Relaxed structures: Sc3IrZn2

Biaxial strain was applied to Sc3IrZn2 in the (001) plane. Positive strain is tensile. The atoms and the rest of the lattice relaxed, so that the only stress is the imposed one.

Sc3IrZn2 (I4/mmm), relaxed in r2SCAN (VASP):
{"group": "I4/mmm", "cell": {"a": 4.648, "c": 19.715}, "sites": [["Ir", "4e", 0, 0, 0.4161], ["Sc", "4c", 0, 0.5, 0], ["Sc", "8g", 0, 0.5, 0.163], ["Zn", "4e", 0, 0, 0.0809], ["Zn", "4e", 0, 0, 0.2502]]}

Sc3IrZn2 (I4/mmm), relaxed in PBEsol (VASP):
{"group": "I4/mmm", "cell": {"a": 4.611, "c": 19.496}, "sites": [["Ir", "4e", 0, 0, 0.4162], ["Sc", "4c", 0, 0.5, 0], ["Sc", "8g", 0, 0.5, 0.1632], ["Zn", "4e", 0, 0, 0.0811], ["Zn", "4e", 0, 0, 0.2501]]}

Sc3IrZn2 (I4/mmm), -1% biaxial strain in the (001) plane, relaxed in r2SCAN (VASP):
{"group": "I4/mmm", "cell": {"a": 4.601, "c": 19.924}, "sites": [["Ir", "4e", 0, 0, 0.4163], ["Sc", "4c", 0, 0.5, 0], ["Sc", "8g", 0, 0.5, 0.163], ["Zn", "4e", 0, 0, 0.0812], ["Zn", "4e", 0, 0, 0.2494]]}

Sc3IrZn2 (I4/mmm), -1% biaxial strain in the (001) plane, relaxed in PBEsol (VASP):
{"group": "I4/mmm", "cell": {"a": 4.565, "c": 19.712}, "sites": [["Ir", "4e", 0, 0, 0.4164], ["Sc", "4c", 0, 0.5, 0], ["Sc", "8g", 0, 0.5, 0.1632], ["Zn", "4e", 0, 0, 0.0813], ["Zn", "4e", 0, 0, 0.2494]]}

Sc3IrZn2 (I4/mmm), +1% biaxial strain in the (001) plane, relaxed in r2SCAN (VASP):
{"group": "I4/mmm", "cell": {"a": 4.694, "c": 19.527}, "sites": [["Ir", "4e", 0, 0, 0.4158], ["Sc", "4c", 0, 0.5, 0], ["Sc", "8g", 0, 0.5, 0.163], ["Zn", "4e", 0, 0, 0.0807], ["Zn", "4e", 0, 0, 0.2508]]}

Sc3IrZn2 (I4/mmm), +1% biaxial strain in the (001) plane, relaxed in PBEsol (VASP):
{"group": "I4/mmm", "cell": {"a": 4.657, "c": 19.298}, "sites": [["Ir", "4e", 0, 0, 0.416], ["Sc", "4c", 0, 0.5, 0], ["Sc", "8g", 0, 0.5, 0.1633], ["Zn", "4e", 0, 0, 0.0809], ["Zn", "4e", 0, 0, 0.2508]]}

Sc3IrZn2 (I4/mmm), +2% biaxial strain in the (001) plane, relaxed in r2SCAN (VASP):
{"group": "I4/mmm", "cell": {"a": 4.741, "c": 19.347}, "sites": [["Ir", "4e", 0, 0, 0.4156], ["Sc", "4c", 0, 0.5, 0], ["Sc", "8g", 0, 0.5, 0.1631], ["Zn", "4e", 0, 0, 0.0805], ["Zn", "4e", 0, 0, 0.2517]]}

Sc3IrZn2 (I4/mmm), +2% biaxial strain in the (001) plane, relaxed in PBEsol (VASP):
{"group": "I4/mmm", "cell": {"a": 4.704, "c": 19.113}, "sites": [["Ir", "4e", 0, 0, 0.4158], ["Sc", "4c", 0, 0.5, 0], ["Sc", "8g", 0, 0.5, 0.1633], ["Zn", "4e", 0, 0, 0.0808], ["Zn", "4e", 0, 0, 0.2515]]}

Sc3IrZn2 (I4/mmm), +2% biaxial strain in the (001) plane, other dimensions held, relaxed in r2SCAN (VASP):
{"group": "I4/mmm", "cell": {"a": 4.741, "c": 19.718}, "sites": [["Ir", "4e", 0, 0, 0.4159], ["Sc", "4c", 0, 0.5, 0], ["Sc", "8g", 0, 0.5, 0.1625], ["Zn", "4e", 0, 0, 0.0803], ["Zn", "4e", 0, 0, 0.2511]]}

Sc3IrZn2 (I4/mmm), +2% biaxial strain in the (001) plane, other dimensions held, relaxed in PBEsol (VASP):
{"group": "I4/mmm", "cell": {"a": 4.704, "c": 19.496}, "sites": [["Ir", "4e", 0, 0, 0.4161], ["Sc", "4c", 0, 0.5, 0], ["Sc", "8g", 0, 0.5, 0.1627], ["Zn", "4e", 0, 0, 0.0805], ["Zn", "4e", 0, 0, 0.2509]]}
